Trigonal Li3MgNi4O8 from first principles

The starting structure is Materials Project mp-756610.

Method
VASP relaxed the atoms and the lattice in PBE+U, with PBE PAW potentials (Li_sv, O, Mg, Ni_pv), a 520 eV cutoff, Gaussian smearing of 0.05 eV, U = 6.2 eV on Ni d and 5×5×5 k-points along the computed cell's own vectors. r2SCAN was run once at that geometry, with no U, from the same starting spins. The spins are collinear and spin–orbit coupling is left out, so no moment has an orbital part. An atom's moment is the part within a sphere round it, so the atoms' moments needn't add up to the cell's. In a test, such moments on V to Ni lay typically 0.2 to 0.4 μB from measured ordered moments. In a test, a search of spin orders like the one below ended with antiparallel spins for three in four known antiferromagnets, and with parallel ones for seven in eight ferromagnets.

Computing times, on virtual CPUs of a shared Intel Xeon server
Method | k-points | Work | Runs | Total CPU time
PBE+U (VASP) | 5×5×5 | 1 cell of 16 atoms, relaxed | 10 | 4.3 h
r2SCAN (VASP) | 5×5×5 | 1 cell of 16 atoms, fixed geometry | 1 | 32 min
A total includes any relaxation, mostly from another method's geometry, and further runs for band edges, spin states, other properties or references, whose cells and meshes can differ.

A machine-learned potential finds that the relaxed structure, once disturbed, distorts and gains about 11 meV per atom or more. In a metal, r2SCAN tends to overstate moments. The PBE+U formation energy is against the pure elements, each relaxed by the same method but with no U on Ni. It includes the fitted corrections of Wang et al. (2021) that the Materials Project uses: −0.687 eV for each O and −2.541 eV for each Ni. In a test on known compounds, such values lay typically 0.05 eV per atom from measured enthalpies, and over 0.18 in one case of ten. It doesn't show whether the crystal is stable against other compounds.

Structure
The crystal is trigonal, R-3m (No. 166, hexagonal axes), with a = 5.861 Å, c = 14.389 Å. These and the sites are of the conventional cell, and the computed one has 16 atoms.

Element | Site | Position | Spin moment in PBE+U (μB) | Spin moment in r2SCAN (μB)
Li | 9d | 0, 1/2, 1/2 | 0.00 | 0.00
O | 18h | 0.1723, 0.3446, 0.0780 | −0.11 | 0.03
O | 6c | 0, 0, 0.2558 | −0.17 | 0.02
Mg | 3b | 0, 0, 1/2 | 0.01 | 0.02
Ni | 9e | 0, 1/2, 0 | 1.45 | 1.02
Ni | 3a | 0, 0, 0 | 1.76 | 1.62

Results
Property | Method and value
Net spin moment of the 16-atom cell | PBE+U gives 5.00 μB, r2SCAN gives 5.00 μB
Formation energy | PBE+U gives −1.670 eV/atom
Volume | PBE+U gives 8.92 Å³ per atom

In PBE+U the state given has parallel spins, and no gap or one of under 0.1 eV. Its spins started with sizes of 1 μB on Ni. The crystal was first relaxed from a start with parallel spins, and two other patterns of signs were then tried at that geometry. The first state is the one given. The nearest other had antiparallel spins that don't cancel, with a net moment of 1.00 μB for this cell, and lay 20 meV per atom of Ni above it. An order that wasn't tried may lie lower. The relaxation kept the symmetry of the atoms and their starting spins. Any distortions of under 0.02 Å were then averaged out.